Relaxed structures: W2RuNi

Films of W2RuNi with (100) faces were cut to different thicknesses. Each has the bulk's composition, and bare surfaces. Indices refer to the conventional cell of the ordered crystal (I4/mmm). On the tetragonal axes of the simpler crystal in which Ni and Ru aren't told apart, (100) is of the type {110}. The in-plane lattice was held at the bulk's, and all atoms relaxed.

W2RuNi (I4/mmm), relaxed in PBEsol:
{"group": "I4/mmm", "cell": {"a": 3.807, "c": 7.587}, "sites": [["Ni", "2a", 0, 0, 0], ["Ru", "2b", 0, 0, 0.5], ["W", "4d", 0, 0.5, 0.25]]}

W2RuNi (I4/mmm), relaxed in r2SCAN+rVV10:
{"group": "I4/mmm", "cell": {"a": 3.811, "c": 7.6}, "sites": [["Ni", "2a", 0, 0, 0], ["Ru", "2b", 0, 0, 0.5], ["W", "4d", 0, 0.5, 0.25]]}

The (100) surface of W2RuNi (I4/mmm), 3.8 Å film, relaxed in r2SCAN:
8
Lattice="7.6207 0 0 0 3.8208 0 0 0 14.9036" pbc="T T F"
Ru 0 1.91 6.521
W 2.069 0 6.635
W 5.551 0 6.635
Ni 3.81 1.91 6.748
Ni 0 0 8.156
W 1.741 1.91 8.269
W 5.88 1.91 8.269
Ru 3.81 0 8.383

The (100) surface of W2RuNi (I4/mmm), 3.8 Å film, relaxed in PBEsol:
8
Lattice="7.5871 0 0 0 3.8071 0 0 0 14.9036" pbc="T T F"
W 2.007 0 6.622
W 5.58 0 6.622
Ru 0 1.904 6.573
Ni 3.794 1.904 6.705
Ni 0 0 8.199
Ru 3.794 0 8.331
W 1.787 1.904 8.281
W 5.8 1.904 8.281

The (100) surface of W2RuNi (I4/mmm), 3.8 Å film, relaxed in r2SCAN+rVV10:
8
Lattice="7.6003 0 0 0 3.8108 0 0 0 14.9036" pbc="T T F"
Ru 0 1.905 6.518
W 2.064 0 6.631
W 5.536 0 6.631
Ni 3.8 1.905 6.747
Ni 0 0 8.157
W 1.736 1.905 8.273
W 5.864 1.905 8.273
Ru 3.8 0 8.386

The (100) surface of W2RuNi (I4/mmm), 5.7 Å film, relaxed in r2SCAN:
12
Lattice="7.6207 0 0 0 3.8208 0 0 0 16.8072" pbc="T T F"
W 1.914 0 6.565
W 5.706 0 6.565
Ru 0 1.91 6.556
Ni 3.81 1.91 6.656
Ni 0 0 8.404
Ru 3.81 0 8.404
W 1.835 1.91 8.404
W 5.785 1.91 8.404
W 1.914 0 10.242
W 5.706 0 10.242
Ni 3.81 1.91 10.152
Ru 0 1.91 10.251

The (100) surface of W2RuNi (I4/mmm), 5.7 Å film, relaxed in PBEsol:
12
Lattice="7.5871 0 0 0 3.8071 0 0 0 16.8072" pbc="T T F"
W 1.903 0 6.565
W 5.684 0 6.565
Ru 0 1.904 6.565
Ni 3.794 1.904 6.659
Ni 0 0 8.404
Ru 3.794 0 8.404
W 1.832 1.904 8.404
W 5.755 1.904 8.404
Ni 3.794 1.904 10.149
W 1.903 0 10.242
W 5.684 0 10.242
Ru 0 1.904 10.242

The (100) surface of W2RuNi (I4/mmm), 5.7 Å film, relaxed in r2SCAN+rVV10:
12
Lattice="7.6003 0 0 0 3.8108 0 0 0 16.8072" pbc="T T F"
W 1.911 0 6.562
W 5.69 0 6.562
Ru 0 1.905 6.557
Ni 3.8 1.905 6.656
Ni 0 0 8.404
Ru 3.8 0 8.404
W 1.832 1.905 8.404
W 5.768 1.905 8.404
W 1.911 0 10.245
W 5.69 0 10.245
Ni 3.8 1.905 10.152
Ru 0 1.905 10.251

The (100) surface of W2RuNi (I4/mmm), 7.6 Å film, relaxed in r2SCAN:
16
Lattice="7.6207 0 0 0 3.8208 0 0 0 18.7107" pbc="T T F"
W 1.876 0 6.586
W 5.745 0 6.586
Ru 0 1.91 6.551
Ni 3.81 1.91 6.646
Ni 0 0 8.418
Ru 3.81 0 8.375
W 1.876 1.91 8.358
W 5.745 1.91 8.358
Ru 0 1.91 10.336
Ni 3.81 1.91 10.293
W 1.934 0 10.352
W 5.686 0 10.352
Ni 0 0 12.064
W 1.934 1.91 12.124
W 5.686 1.91 12.124
Ru 3.81 0 12.159

The (100) surface of W2RuNi (I4/mmm), 7.6 Å film, relaxed in PBEsol:
16
Lattice="7.5871 0 0 0 3.8071 0 0 0 18.7107" pbc="T T F"
W 1.862 0 6.592
W 5.726 0 6.592
Ru 0 1.904 6.56
Ni 3.794 1.904 6.657
Ni 0 0 8.424
Ru 3.794 0 8.375
W 1.868 1.904 8.363
W 5.719 1.904 8.363
W 1.926 0 10.347
W 5.661 0 10.347
Ru 0 1.904 10.336
Ni 3.794 1.904 10.287
Ni 0 0 12.053
W 1.932 1.904 12.118
W 5.655 1.904 12.118
Ru 3.794 0 12.151

The (100) surface of W2RuNi (I4/mmm), 7.6 Å film, relaxed in r2SCAN+rVV10:
16
Lattice="7.6003 0 0 0 3.8108 0 0 0 18.7107" pbc="T T F"
W 1.876 0 6.585
W 5.724 0 6.585
Ru 0 1.905 6.552
Ni 3.8 1.905 6.649
Ni 0 0 8.418
Ru 3.8 0 8.381
W 1.871 1.905 8.362
W 5.73 1.905 8.362
W 1.93 0 10.349
W 5.671 0 10.349
Ru 0 1.905 10.33
Ni 3.8 1.905 10.292
Ni 0 0 12.061
W 1.924 1.905 12.126
W 5.676 1.905 12.126
Ru 3.8 0 12.158
